Crystal record: SnSi2P3 (P1)

SnSi2P3 was built from GeP (R3m) by replacing Ge by Sn, then replacing 66.7% of the Sn by Si in an ordered pattern.

Method
We optimised the atoms and lattice with plane-wave r2SCAN+rVV10 in our DFT code. We then ran the hybrid HSE06 (VASP) on the result. For comparison we relaxed it with rVV10 (our DFT code).

Computing times, on virtual CPUs of a shared AMD EPYC server
Method | k-points | One run
r2SCAN+rVV10 (our DFT code) | 5×5×4 | 2.1 min on 1 CPU
rVV10 (our DFT code) | 5×5×4 | 99 s on 1 CPU
r2SCAN (VASP) | 5×5×4 | not given
HSE06 (VASP) | 6×6×4 | not given
HISS (our DFT code) | 5×5×4 | 2.4 min on 4 CPUs
One run is the wall time to compute the 12-atom cell from scratch, at fixed geometry with those k-points, plus any analysis of its bands, orbitals and charges, which differs between methods. HSE06 (VASP) takes its exact exchange from every second k-point along each axis.

The formation energy's elemental references include orthorhombic P.

Properties
Property | Method and value
Band gap (eV) | r2SCAN+rVV10 gives 0.48, HSE06 gives 0.88, rVV10 gives 0.14
Formation energy (eV/atom) | r2SCAN+rVV10 gives −0.085, rVV10 gives −0.059
Volume per atom (Å³) | r2SCAN+rVV10 gives 22.54, rVV10 gives 23.15
Bulk modulus (GPa) | rVV10 gives 39
Harmonic-mean hole mass (m_e) | r2SCAN+rVV10 gives 0.37
Shear modulus (GPa) | rVV10 gives 25

In r2SCAN+rVV10 the gap is indirect; the valence edge is mainly P p.

Stability
At 0 K, r2SCAN+rVV10 finds no imaginary vibration at the zone centre. Its r2SCAN+rVV10 energy of mixing from SnP and SiP in the R3m structure is +21 meV/atom.

Structure
Triclinic, P1 (No. 1), with a = 6.310 Å, b = 6.311 Å, c = 8.121 Å, α = 75.0°, β = 82.6°, γ = 60.0°
P (0.340, 0.018, 0.854), (0.968, 0.740, 0.853), (0.690, 0.389, 0.854), (0.642, 0.218, 0.442), (0.366, 0.845, 0.442), (0.994, 0.494, 0.442)
Si (0.999, 0.009, 0.973), (0.667, 0.669, 0.994), (0.334, 0.226, 0.323), (0.667, 0.566, 0.301)
Sn (0.333, 0.336, 0.993), (0.000, 0.899, 0.303)